Relaxed structures from a DFT study of interstitial Ta in Si2ON2 (Cmc21)

They can include metastable forms and reference structures, such as a clean host or a free molecule. Learned potentials proposed many of the starting structures, and made any amorphous part.

A periodic cell (N32O16Si32Ta, charge +2, net moment 3 μB), relaxed in HSE06:
81
Lattice="8.8846 -5.5009 0 -8.8846 -5.5009 0 0 -5.5009 -9.712" pbc="T T T"
Si -1.635 -10.246 -9.66
Si 1.655 -10.246 -9.659
Si -2.787 -7.437 -9.7
Si 2.807 -7.438 -9.701
O -4.5 -12.625 -9.588
O 4.52 -12.624 -9.588
O 0.01 -15.316 -9.525
O 0.01 -10.029 -9.547
N -2.523 -14.451 -8.974
N 2.544 -14.451 -8.973
N -6.969 -11.686 -8.962
N 6.989 -11.686 -8.961
N -2.026 -11.718 -8.941
N 2.046 -11.719 -8.942
N -2.459 -8.948 -8.942
N 2.479 -8.948 -8.941
Si -1.572 -11.858 -7.28
Si 1.591 -11.857 -7.281
Si -5.987 -9.097 -7.294
Si -2.857 -9.088 -7.266
Si 2.877 -9.088 -7.266
Si 6.007 -9.096 -7.295
Si -1.549 -6.333 -7.281
Si 1.569 -6.333 -7.282
O 0.01 -12.178 -7.117
O -4.421 -9.422 -7.038
O 4.441 -9.422 -7.039
O 0.01 -6.666 -7.009
N -2.502 -13.089 -6.538
N 2.52 -13.088 -6.54
N -6.928 -10.325 -6.546
N -1.915 -10.33 -6.544
N 1.934 -10.33 -6.543
N 6.947 -10.324 -6.546
N -2.483 -7.573 -6.537
N 2.502 -7.573 -6.537
Si -1.563 -10.167 -4.875
Si 1.582 -10.167 -4.874
Si -5.969 -7.426 -4.887
Si -2.848 -7.414 -4.868
Si 2.868 -7.415 -4.869
Si 5.988 -7.425 -4.885
Si -1.559 -4.666 -4.886
Si 1.579 -4.666 -4.885
O 0.01 -9.897 -4.586
O -4.413 -7.1 -4.601
O 4.433 -7.1 -4.6
O 0.01 -4.322 -4.63
N -2.002 -11.666 -4.126
N 2.022 -11.667 -4.127
N -6.366 -8.931 -4.124
N -2.479 -8.924 -4.111
N 2.499 -8.923 -4.111
N 6.387 -8.931 -4.125
N -1.927 -6.167 -4.108
N 1.948 -6.167 -4.109
Si -1.542 -6.356 -2.455
Si 1.562 -6.355 -2.456
Si -7.259 -6.258 -2.491
Si 7.278 -6.259 -2.49
Si -2.858 -3.578 -2.47
Si 2.877 -3.579 -2.469
O 0.01 -12.142 -2.367
Si -2.874 -9.053 -2.449
Si 2.893 -9.054 -2.449
O -4.456 -9.354 -2.158
O 4.475 -9.354 -2.159
O 0.01 -6.699 -2.182
N -1.969 -10.313 -1.679
N 1.989 -10.313 -1.678
N -6.607 -7.639 -1.651
N -2.504 -7.547 -1.685
N 2.524 -7.546 -1.687
N -1.82 -4.765 -1.696
N 1.839 -4.766 -1.695
N 6.626 -7.64 -1.65
Ta 0.01 -3.221 -1.645
Si -2.919 -7.456 -0.017
Si 2.939 -7.456 -0.019
Si -7.303 -4.664 -0.001
Si 7.324 -4.665 -0.001

A periodic cell (N32O16Si32Ta, charge +2, net moment 3 μB), relaxed in DD-RSH-CAM:
81
Lattice="8.8846 -5.5009 0 -8.8846 -5.5009 0 0 -5.5009 -9.712" pbc="T T T"
Si -7.297 -10.177 -9.711
Si -1.632 -10.25 -9.66
Si 1.652 -10.25 -9.659
Si -2.789 -7.447 -9.695
Si 2.809 -7.448 -9.696
O 0.01 -15.396 -9.561
O -4.495 -12.698 -9.619
O 4.515 -12.697 -9.619
O 0.01 -10.061 -9.592
N -2.486 -14.442 -8.959
N 2.507 -14.442 -8.959
N -6.93 -11.681 -8.948
N -2.05 -11.708 -8.932
N 2.069 -11.708 -8.933
N 6.95 -11.681 -8.948
N -2.425 -8.943 -8.929
N 2.445 -8.943 -8.928
Si -1.576 -11.846 -7.278
Si 1.595 -11.846 -7.279
Si -5.995 -9.086 -7.289
Si -2.852 -9.078 -7.263
Si 2.871 -9.079 -7.263
Si 6.015 -9.086 -7.289
Si -1.557 -6.324 -7.277
Si 1.576 -6.324 -7.278
O 0.009 -12.103 -7.154
O -4.423 -9.346 -7.076
O 4.442 -9.347 -7.077
O 0.01 -6.592 -7.049
N -2.461 -13.094 -6.524
N 2.48 -13.094 -6.524
N -6.892 -10.333 -6.53
N -1.952 -10.338 -6.528
N 1.972 -10.338 -6.527
N 6.911 -10.332 -6.53
N -2.448 -7.581 -6.522
N 2.467 -7.581 -6.522
Si -1.568 -10.175 -4.87
Si 1.588 -10.175 -4.87
Si -5.982 -7.434 -4.88
Si -2.847 -7.426 -4.866
Si 2.867 -7.426 -4.866
Si 6.002 -7.434 -4.88
Si -1.564 -4.678 -4.88
Si 1.584 -4.678 -4.879
O 0.01 -4.398 -4.662
O 0.01 -9.967 -4.624
O -4.418 -7.173 -4.643
O 4.438 -7.173 -4.642
N -2.026 -11.66 -4.11
N 2.046 -11.66 -4.11
N -6.404 -8.923 -4.108
N -2.446 -8.917 -4.095
N 2.466 -8.917 -4.094
N 6.425 -8.923 -4.108
N -1.967 -6.162 -4.095
N 1.988 -6.162 -4.095
Si -7.264 -6.258 -2.484
Si -1.548 -6.343 -2.453
Si 1.568 -6.342 -2.454
Si 7.283 -6.258 -2.483
Si -2.853 -3.567 -2.465
Si 2.873 -3.568 -2.464
O 0.01 -12.116 -2.379
Si -2.867 -9.047 -2.444
Si 2.887 -9.047 -2.444
O -4.456 -9.287 -2.196
O 4.475 -9.288 -2.196
O 0.01 -6.626 -2.222
N -1.994 -10.322 -1.669
N 2.013 -10.323 -1.669
N -2.467 -7.555 -1.671
N 2.486 -7.555 -1.672
N -1.847 -4.765 -1.684
N 1.866 -4.765 -1.683
N -6.638 -7.644 -1.635
N 6.657 -7.644 -1.634
Ta 0.01 -3.212 -1.645
Si -2.909 -7.463 -0.014
Si 2.929 -7.463 -0.015
Si 7.317 -4.677 0.001

A periodic cell (N32O16Si32Ta, atomic moments summing to 0.6 μB), relaxed in r2SCAN:
81
Lattice="8.8846 -5.5009 0 -8.8846 -5.5009 0 0 -5.5009 -9.712" pbc="T T T"
O -0.002 -15.317 -9.581
O 0.012 -9.82 -9.582
Si -5.7 -12.749 -9.511
Si -3.181 -12.746 -9.501
O 4.448 -12.613 -9.521
N -2.572 -14.383 -9.012
N 2.491 -14.43 -8.994
N 1.962 -11.643 -9.006
N 6.934 -11.643 -9.008
N -2.48 -8.931 -8.995
N 2.58 -8.881 -9.01
N -6.984 -11.686 -8.944
N -1.892 -11.688 -8.941
O -4.442 -12.692 -8.343
Si -1.521 -11.841 -7.286
Si 1.61 -11.804 -7.328
Si -6.007 -9.092 -7.322
Si -2.866 -9.092 -7.322
Si 2.917 -9.043 -7.323
Si 5.978 -9.044 -7.325
Si -1.599 -6.302 -7.33
Si 1.533 -6.337 -7.288
O -4.436 -9.435 -7.084
O 0.053 -12.15 -7.033
O -0.041 -6.647 -7.036
O 4.448 -9.461 -6.937
N 2.549 -13.056 -6.591
N -6.959 -10.313 -6.562
N -1.915 -10.315 -6.564
N 1.953 -10.292 -6.584
N 6.943 -10.291 -6.586
N -2.537 -7.555 -6.592
N -2.416 -13.089 -6.514
N 2.425 -7.587 -6.514
Si -1.558 -10.171 -4.9
Si 1.575 -10.158 -4.922
Si -6.007 -7.419 -4.915
Si -2.863 -7.421 -4.916
Si 2.867 -7.418 -4.884
Si 6.029 -7.418 -4.883
Si -1.563 -4.657 -4.923
Si 1.57 -4.669 -4.898
O 0.01 -9.828 -4.628
O -4.435 -7.066 -4.593
O 4.449 -7.109 -4.637
O 0.002 -4.325 -4.628
N 1.929 -11.678 -4.177
N -6.366 -8.939 -4.181
N -2.509 -8.944 -4.183
N -1.915 -6.177 -4.181
N -1.931 -11.677 -4.124
N 2.508 -8.938 -4.117
N 6.387 -8.939 -4.117
N 1.944 -6.175 -4.124
Si -2.878 -9.089 -2.507
Si 2.838 -9.059 -2.459
Si -7.312 -6.37 -2.505
Si -1.561 -6.372 -2.509
Si 1.573 -6.304 -2.456
Si 7.323 -6.305 -2.455
Si -2.83 -3.561 -2.459
Si 2.887 -3.59 -2.505
O -4.438 -9.469 -2.271
O 0.012 -12.155 -2.199
O -0.001 -6.653 -2.2
O -4.439 -4.002 -2.157
N -6.259 -7.537 -1.834
N -2.618 -7.534 -1.844
N 2.077 -10.403 -1.683
N -1.934 -10.291 -1.724
N 2.498 -7.566 -1.704
N 6.397 -7.569 -1.704
Ta -4.434 -6.207 -1.667
N -2.072 -4.906 -1.682
N 1.944 -4.791 -1.722
Si 2.866 -7.41 -0.019
Si -7.313 -4.701 -0.005
Si -1.562 -4.704 -0.005
Si 1.617 -4.596 -0.036
Si 7.278 -4.594 -0.039
Si -2.854 -1.91 -0.019

A periodic cell (N32O16Si32Ta, charge -2, atomic moments summing to 0.7 μB), relaxed in r2SCAN:
81
Lattice="8.8846 -5.5009 0 -8.8846 -5.5009 0 0 -5.5009 -9.712" pbc="T T T"
Si 2.891 -12.911 -9.687
Si -7.346 -10.153 -9.685
O 0.076 -9.738 -9.566
Si 2.884 -7.38 -9.613
Ta -3.254 -12.809 -9.486
O -0.019 -15.24 -9.441
O 4.48 -12.603 -9.448
N -2.469 -8.956 -8.997
N -1.837 -6.246 -8.994
N 2.516 -14.43 -8.939
N -7.079 -11.658 -8.936
N 1.966 -11.663 -8.937
N -1.749 -11.603 -8.934
N 6.309 -9.122 -8.944
N 2.535 -8.94 -8.889
O -4.792 -12.48 -8.45
Si -1.472 -11.818 -7.276
Si 1.636 -11.819 -7.258
Si -5.973 -9.073 -7.268
Si -2.812 -9.092 -7.319
Si 6.027 -9.133 -7.271
Si -1.517 -6.333 -7.307
Si 2.901 -9.051 -7.233
Si 1.597 -6.299 -7.245
O -4.388 -9.378 -7.068
O 0.074 -12.157 -6.957
O 0.031 -6.593 -6.952
O 4.463 -9.394 -6.895
N -2.426 -13.09 -6.571
N -2.397 -7.6 -6.577
N 2.525 -13.077 -6.514
N -6.858 -10.312 -6.478
N -1.902 -10.326 -6.544
N 1.995 -10.324 -6.487
N 6.974 -10.346 -6.52
N 2.412 -7.592 -6.455
Si -1.564 -10.185 -4.876
Si -2.795 -7.423 -4.911
Si 6.022 -7.448 -4.902
O -4.357 -7.007 -4.882
Si -1.495 -4.682 -4.86
Si 1.601 -10.194 -4.822
Si -5.932 -7.408 -4.837
Si 2.85 -7.426 -4.821
Si 1.669 -4.624 -4.796
O 4.447 -7.163 -4.671
O 0.014 -9.904 -4.607
O 0.07 -4.309 -4.614
N -2.484 -8.942 -4.168
N -1.989 -11.686 -4.139
N 2.006 -11.688 -4.064
N -6.271 -8.9 -4.065
N 2.472 -8.924 -4.055
N 6.422 -8.949 -4.125
N -1.845 -6.204 -4.135
N 1.994 -6.154 -4.056
Si -2.901 -9.187 -2.491
Si 7.287 -6.332 -2.471
Si -2.857 -3.592 -2.45
Si 2.851 -9.074 -2.39
Si -1.536 -6.37 -2.443
Si -7.339 -6.348 -2.393
Si 1.647 -6.26 -2.377
O 4.565 -4.509 -2.416
Si 3.187 -3.498 -2.369
O -0.039 -12.143 -2.328
O 4.444 -9.308 -2.193
O 0.053 -6.59 -2.149
Si -4.503 -7.005 -1.927
N -2.506 -7.64 -1.807
N -1.856 -10.327 -1.704
N 1.901 -10.303 -1.651
N 6.405 -7.585 -1.692
N -1.923 -4.835 -1.708
N 2.498 -7.564 -1.633
N 2.1 -4.785 -1.646
N -6.704 -7.635 -1.504
Si 7.334 -4.703 -0.03
Si -1.477 -4.646 -0.046
Si 1.65 -4.624 -0.015
Si -2.833 -1.939 -0.018

A periodic cell (N32O16Si32Ta, charge -2, atomic moments summing to 0.7 μB), relaxed in r2SCAN:
81
Lattice="8.8846 -5.5009 0 -8.8846 -5.5009 0 0 -5.5009 -9.712" pbc="T T T"
Si -2.841 -12.945 -9.678
Si -1.593 -10.176 -9.678
Si 7.395 -10.159 -9.693
Si -2.773 -7.375 -9.652
O -4.428 -12.654 -9.464
O 4.513 -12.561 -9.47
O 0.005 -9.913 -9.527
N 2.597 -14.455 -8.991
N -6.926 -11.693 -9.024
N 1.98 -11.699 -8.98
N 2.454 -8.935 -8.995
N -2.437 -14.438 -8.92
N -1.971 -11.675 -8.911
N 7.056 -11.651 -8.921
N -2.449 -8.904 -8.912
Si 1.586 -11.844 -7.306
Si -5.978 -9.12 -7.299
Si 2.844 -9.082 -7.327
O 0.123 -7.26 -7.272
Si 1.541 -6.437 -7.347
Si -1.592 -11.825 -7.246
O 4.403 -9.393 -7.185
Si 5.987 -9.099 -7.249
Si -2.796 -9.01 -7.233
Si -1.255 -6.25 -7.225
O 0.002 -12.058 -7.049
O -4.389 -9.341 -7.005
Si -0.061 -4.255 -6.783
N -6.949 -10.391 -6.663
N 2.519 -13.086 -6.564
N 2.587 -7.576 -6.56
N -2.541 -13.054 -6.507
N -1.945 -10.315 -6.489
N 1.963 -10.335 -6.548
N -2.342 -7.536 -6.502
N 6.622 -10.386 -6.36
Si 1.609 -10.19 -4.874
Si 2.892 -7.453 -4.886
Si -5.919 -7.396 -4.902
Si -2.792 -7.375 -4.872
Si -1.551 -10.161 -4.83
Si 5.98 -7.403 -4.828
Si -1.558 -4.63 -4.758
O -4.366 -6.988 -4.711
O 0.038 -9.852 -4.591
O 4.423 -6.989 -4.584
Ta 1.189 -4.557 -4.631
N -1.927 -11.68 -4.083
N 1.974 -11.706 -4.141
N 2.605 -8.996 -4.138
N -6.191 -8.852 -4.078
N -2.477 -8.912 -4.081
N 6.248 -8.908 -4.08
N 1.866 -6.372 -4.088
N -1.907 -6.19 -4.033
O -0.35 -4.229 -3.594
Si 2.925 -9.083 -2.45
Si -7.254 -6.341 -2.463
Si -2.806 -9.068 -2.402
Si 1.585 -6.382 -2.415
Si -1.541 -6.301 -2.377
Si 7.354 -6.322 -2.412
Si 2.97 -3.567 -2.42
Si -2.845 -3.549 -2.389
O 0.054 -12.128 -2.212
O -4.369 -9.406 -2.101
O 4.474 -9.343 -2.096
O 0.021 -6.644 -2.039
N 2.046 -10.35 -1.721
N -1.917 -10.326 -1.657
N -6.344 -7.576 -1.688
N 2.531 -7.596 -1.663
N 2.017 -4.838 -1.715
N -2.447 -7.574 -1.631
N 6.469 -7.562 -1.623
N -2.031 -4.842 -1.599
Si -7.237 -4.673 -0.055
O 0.086 -9.758 -0.026
Si 2.947 -7.433 -0.004
Si 1.58 -4.697 -0.046
Si 2.879 -1.933 -0.02
